Relaxed structures: V3Au

In V3Au, one V atom in 24 was replaced by Sc, Ge or As. All runs used one cell of 32 atoms, in which the atoms and the lattice relaxed.

Sc substituting for V in V3Au (Pm-3n), 1 in 24, relaxed in r2SCAN:
{"group": "I-4m2", "cell": {"a": 9.72, "c": 9.754}, "sites": [["Au", "8i", 0, 0.2506, 0.3787], ["Au", "8i", 0, 0.2512, 0.8766], ["Sc", "2a", 0, 0, 0], ["V", "2b", 0, 0, 0.5], ["V", "2c", 0, 0.5, 0.25], ["V", "2d", 0, 0.5, 0.75], ["V", "4e", 0, 0, 0.2692], ["V", "4f", 0, 0.5, 0.5021], ["V", "16j", 0.1232, 0.2503, 0.628], ["V", "16j", 0.1265, 0.2542, 0.1291]]}

Sc substituting for V in V3Au (Pm-3n), 1 in 24, relaxed in PBEsol:
{"group": "I-4m2", "cell": {"a": 9.657, "c": 9.683}, "sites": [["Au", "8i", 0, 0.2508, 0.3788], ["Au", "8i", 0, 0.2509, 0.8761], ["Sc", "2a", 0, 0, 0], ["V", "2b", 0, 0, 0.5], ["V", "2c", 0, 0.5, 0.25], ["V", "2d", 0, 0.5, 0.75], ["V", "4e", 0, 0, 0.2682], ["V", "4f", 0, 0.5, 0.5032], ["V", "16j", 0.1241, 0.2502, 0.6278], ["V", "16j", 0.1258, 0.254, 0.1293]]}

Ge substituting for V in V3Au (Pm-3n), 1 in 24, relaxed in r2SCAN:
{"group": "I-4m2", "cell": {"a": 9.681, "c": 9.72}, "sites": [["Au", "8i", 0, 0.2518, 0.3778], ["Au", "8i", 0, 0.2556, 0.8765], ["Ge", "2a", 0, 0, 0], ["V", "2b", 0, 0, 0.5], ["V", "2c", 0, 0.5, 0.25], ["V", "2d", 0, 0.5, 0.75], ["V", "4e", 0, 0, 0.2588], ["V", "4f", 0, 0.5, 0.0035], ["V", "16j", 0.1238, 0.2468, 0.6274], ["V", "16j", 0.1259, 0.2495, 0.1263]]}

Ge substituting for V in V3Au (Pm-3n), 1 in 24, relaxed in PBEsol:
{"group": "I-4m2", "cell": {"a": 9.621, "c": 9.651}, "sites": [["Au", "8i", 0, 0.2517, 0.3774], ["Au", "8i", 0, 0.2548, 0.8765], ["Ge", "2a", 0, 0, 0], ["V", "2b", 0, 0, 0.5], ["V", "2c", 0, 0.5, 0.25], ["V", "2d", 0, 0.5, 0.75], ["V", "4e", 0, 0, 0.2598], ["V", "4f", 0, 0.5, 0.0028], ["V", "16j", 0.124, 0.2473, 0.6272], ["V", "16j", 0.1257, 0.25, 0.1266]]}

As substituting for V in V3Au (Pm-3n), 1 in 24, relaxed in r2SCAN:
{"group": "I-4m2", "cell": {"a": 9.702, "c": 9.697}, "sites": [["As", "2a", 0, 0, 0], ["Au", "8i", 0, 0.2518, 0.6227], ["Au", "8i", 0, 0.2594, 0.1247], ["V", "2b", 0, 0, 0.5], ["V", "2c", 0, 0.5, 0.25], ["V", "2d", 0, 0.5, 0.75], ["V", "4e", 0, 0, 0.2543], ["V", "4f", 0, 0.5, 0.5055], ["V", "16j", 0.1237, 0.2452, 0.3726], ["V", "16j", 0.1269, 0.2494, 0.8744]]}

As substituting for V in V3Au (Pm-3n), 1 in 24, relaxed in PBEsol:
{"group": "I-4m2", "cell": {"a": 9.641, "c": 9.629}, "sites": [["As", "2a", 0, 0, 0], ["Au", "8i", 0, 0.2512, 0.6233], ["Au", "8i", 0, 0.2582, 0.1245], ["V", "2b", 0, 0, 0.5], ["V", "2c", 0, 0.5, 0.25], ["V", "2d", 0, 0.5, 0.75], ["V", "4e", 0, 0, 0.2549], ["V", "4f", 0, 0.5, 0.5052], ["V", "16j", 0.1237, 0.246, 0.3728], ["V", "16j", 0.1268, 0.2502, 0.8743]]}
